Relaxed structures: TiGeSe

In TiGeSe, every Ge atom was replaced by Si, Sn or Pb. Each began in the structure of TiGeSe, and the atoms and the lattice relaxed within its symmetry.

TiGeSe (P4/nmm), relaxed in PBEsol (VASP):
{"group": "P4/nmm", "origin": 2, "cell": {"a": 3.57, "c": 7.801}, "sites": [["Ge", "2a", 0.25, 0.75, 0], ["Se", "2c", 0.25, 0.25, 0.3806], ["Ti", "2c", 0.25, 0.25, 0.7358]]}

TiGeSe (P4/nmm), relaxed in LDA (GPAW):
{"group": "P4/nmm", "origin": 2, "cell": {"a": 3.539, "c": 7.729}, "sites": [["Ge", "2a", 0.25, 0.75, 0], ["Se", "2c", 0.25, 0.25, 0.3807], ["Ti", "2c", 0.25, 0.25, 0.7356]]}

TiSiSe (P4/nmm), relaxed in PBEsol (VASP):
{"group": "P4/nmm", "origin": 2, "cell": {"a": 3.468, "c": 7.865}, "sites": [["Se", "2c", 0.25, 0.25, 0.3764], ["Si", "2a", 0.25, 0.75, 0], ["Ti", "2c", 0.25, 0.25, 0.7441]]}

TiSiSe (P4/nmm), relaxed in r2SCAN (VASP) (doubtful: it relaxed to a cell whose proportions differ from the given one's by over 8%):
{"group": "P4/nmm", "origin": 2, "cell": {"a": 3.425, "c": 8.918}, "sites": [["Se", "2c", 0.25, 0.25, 0.3474], ["Si", "2a", 0.25, 0.75, 0], ["Ti", "2c", 0.25, 0.25, 0.7723]]}

TiSnSe (P4/nmm), relaxed in PBEsol (VASP):
{"group": "P4/nmm", "origin": 2, "cell": {"a": 3.859, "c": 7.934}, "sites": [["Se", "2c", 0.25, 0.25, 0.3825], ["Sn", "2a", 0.25, 0.75, 0], ["Ti", "2c", 0.25, 0.25, 0.7177]]}

TiSnSe (P4/nmm), relaxed in BEEF-vdW (VASP):
{"group": "P4/nmm", "origin": 2, "cell": {"a": 3.948, "c": 8.055}, "sites": [["Se", "2c", 0.25, 0.25, 0.3813], ["Sn", "2a", 0.25, 0.75, 0], ["Ti", "2c", 0.25, 0.25, 0.7176]]}

TiSnSe (P4/nmm), relaxed in r2SCAN (VASP):
{"group": "P4/nmm", "origin": 2, "cell": {"a": 3.901, "c": 8.019}, "sites": [["Se", "2c", 0.25, 0.25, 0.3821], ["Sn", "2a", 0.25, 0.75, 0], ["Ti", "2c", 0.25, 0.25, 0.7178]]}

TiPbSe (P4/nmm), unstable to distortion according to a learned potential, relaxed in LDA (GPAW):
{"group": "P4/nmm", "origin": 2, "cell": {"a": 3.95, "c": 7.896}, "sites": [["Pb", "2a", 0.25, 0.75, 0], ["Se", "2c", 0.25, 0.25, 0.3819], ["Ti", "2c", 0.25, 0.25, 0.7098]]}

TiPbSe (P4/nmm), unstable to distortion according to a learned potential, relaxed in BEEF-vdW (VASP):
{"group": "P4/nmm", "origin": 2, "cell": {"a": 4.122, "c": 8.097}, "sites": [["Pb", "2a", 0.25, 0.75, 0], ["Se", "2c", 0.25, 0.25, 0.3797], ["Ti", "2c", 0.25, 0.25, 0.7056]]}

TiPbSe (P4/nmm), unstable to distortion according to a learned potential, relaxed in r2SCAN (VASP):
{"group": "P4/nmm", "origin": 2, "cell": {"a": 4.05, "c": 8.037}, "sites": [["Pb", "2a", 0.25, 0.75, 0], ["Se", "2c", 0.25, 0.25, 0.3811], ["Ti", "2c", 0.25, 0.25, 0.7087]]}

TiPbSe (P4/nmm), held on the lattice of TiGeSe, relaxed in PBEsol (VASP):
{"group": "P4/nmm", "origin": 2, "cell": {"a": 3.571, "c": 7.797}, "sites": [["Pb", "2a", 0.25, 0.75, 0], ["Se", "2c", 0.25, 0.25, 0.3849], ["Ti", "2c", 0.25, 0.25, 0.7124]]}

TiPbSe (P4/nmm), held on the lattice of TiGeSe, relaxed in BEEF-vdW (VASP):
{"group": "P4/nmm", "origin": 2, "cell": {"a": 3.633, "c": 7.947}, "sites": [["Pb", "2a", 0.25, 0.75, 0], ["Se", "2c", 0.25, 0.25, 0.3836], ["Ti", "2c", 0.25, 0.25, 0.7116]]}

TiPbSe (P4/nmm), held on the lattice of TiGeSe, relaxed in r2SCAN (VASP):
{"group": "P4/nmm", "origin": 2, "cell": {"a": 3.603, "c": 7.902}, "sites": [["Pb", "2a", 0.25, 0.75, 0], ["Se", "2c", 0.25, 0.25, 0.3841], ["Ti", "2c", 0.25, 0.25, 0.7121]]}
